Relaxed structures: ZrPdAuIn

In ZrPdAuIn, every In atom was replaced by Tl or Pb. Each began in the structure of ZrPdAuIn, and the atoms and the lattice relaxed within its symmetry.

ZrPdAuIn (F-43m), relaxed in optB88-vdW (Quantum ESPRESSO):
{"group": "F-43m", "cell": {"a": 6.707}, "sites": [["Au", "4d", 0.25, 0.25, 0.75], ["In", "4b", 0, 0, 0.5], ["Pd", "4c", 0.25, 0.25, 0.25], ["Zr", "4a", 0, 0, 0]]}

ZrPdAuIn (F-43m), relaxed in SCAN (GPAW):
{"group": "F-43m", "cell": {"a": 6.643}, "sites": [["Au", "4d", 0.25, 0.25, 0.75], ["In", "4b", 0, 0, 0.5], ["Pd", "4c", 0.25, 0.25, 0.25], ["Zr", "4a", 0, 0, 0]]}

ZrPdAuIn (F-43m), relaxed in TM (VASP):
{"group": "F-43m", "cell": {"a": 6.641}, "sites": [["Au", "4c", 0.25, 0.25, 0.25], ["In", "4b", 0, 0, 0.5], ["Pd", "4d", 0.25, 0.25, 0.75], ["Zr", "4a", 0, 0, 0]]}

ZrPdAuIn (F-43m), relaxed in HSE06 (VASP):
{"group": "F-43m", "cell": {"a": 6.67}, "sites": [["Au", "4d", 0.25, 0.25, 0.75], ["In", "4b", 0, 0, 0.5], ["Pd", "4c", 0.25, 0.25, 0.25], ["Zr", "4a", 0, 0, 0]]}

ZrPdAuIn (F-43m), relaxed in HSEsol (VASP):
{"group": "F-43m", "cell": {"a": 6.611}, "sites": [["Au", "4d", 0.25, 0.25, 0.75], ["In", "4b", 0, 0, 0.5], ["Pd", "4c", 0.25, 0.25, 0.25], ["Zr", "4a", 0, 0, 0]]}

ZrPdAuTl (F-43m), unstable to distortion according to a learned potential, relaxed in PBEsol (GPAW):
{"group": "F-43m", "cell": {"a": 6.671}, "sites": [["Au", "4c", 0.25, 0.25, 0.25], ["Pd", "4d", 0.25, 0.25, 0.75], ["Tl", "4b", 0, 0, 0.5], ["Zr", "4a", 0, 0, 0]]}

ZrPdAuTl (F-43m), unstable to distortion according to a learned potential, relaxed in TM (VASP):
{"group": "F-43m", "cell": {"a": 6.689}, "sites": [["Au", "4c", 0.25, 0.25, 0.25], ["Pd", "4d", 0.25, 0.25, 0.75], ["Tl", "4b", 0, 0, 0.5], ["Zr", "4a", 0, 0, 0]]}

ZrPdAuTl (F-43m), unstable to distortion according to a learned potential, relaxed in HSE06 (VASP):
{"group": "F-43m", "cell": {"a": 6.717}, "sites": [["Au", "4c", 0.25, 0.25, 0.25], ["Pd", "4d", 0.25, 0.25, 0.75], ["Tl", "4b", 0, 0, 0.5], ["Zr", "4a", 0, 0, 0]]}

ZrPdAuPb (F-43m), unstable to distortion according to a learned potential, relaxed in PBEsol (GPAW):
{"group": "F-43m", "cell": {"a": 6.757}, "sites": [["Au", "4c", 0.25, 0.25, 0.25], ["Pb", "4b", 0, 0, 0.5], ["Pd", "4d", 0.25, 0.25, 0.75], ["Zr", "4a", 0, 0, 0]]}

ZrPdAuPb (F-43m), unstable to distortion according to a learned potential, relaxed in optB88-vdW (Quantum ESPRESSO):
{"group": "F-43m", "cell": {"a": 6.856}, "sites": [["Au", "4d", 0.25, 0.25, 0.75], ["Pb", "4b", 0, 0, 0.5], ["Pd", "4c", 0.25, 0.25, 0.25], ["Zr", "4a", 0, 0, 0]]}

ZrPdAuPb (F-43m), unstable to distortion according to a learned potential, relaxed in SCAN (GPAW):
{"group": "F-43m", "cell": {"a": 6.783}, "sites": [["Au", "4c", 0.25, 0.25, 0.25], ["Pb", "4b", 0, 0, 0.5], ["Pd", "4d", 0.25, 0.25, 0.75], ["Zr", "4a", 0, 0, 0]]}

ZrPdAuPb (F-43m), unstable to distortion according to a learned potential, relaxed in TM (VASP):
{"group": "F-43m", "cell": {"a": 6.772}, "sites": [["Au", "4c", 0.25, 0.25, 0.25], ["Pb", "4b", 0, 0, 0.5], ["Pd", "4d", 0.25, 0.25, 0.75], ["Zr", "4a", 0, 0, 0]]}

ZrPdAuPb (F-43m), unstable to distortion according to a learned potential, relaxed in HSE06 (VASP):
{"group": "F-43m", "cell": {"a": 6.795}, "sites": [["Au", "4c", 0.25, 0.25, 0.25], ["Pb", "4b", 0, 0, 0.5], ["Pd", "4d", 0.25, 0.25, 0.75], ["Zr", "4a", 0, 0, 0]]}

ZrPdAuPb (F-43m), unstable to distortion according to a learned potential, relaxed in HSEsol (VASP):
{"group": "F-43m", "cell": {"a": 6.731}, "sites": [["Au", "4d", 0.25, 0.25, 0.75], ["Pb", "4b", 0, 0, 0.5], ["Pd", "4c", 0.25, 0.25, 0.25], ["Zr", "4a", 0, 0, 0]]}
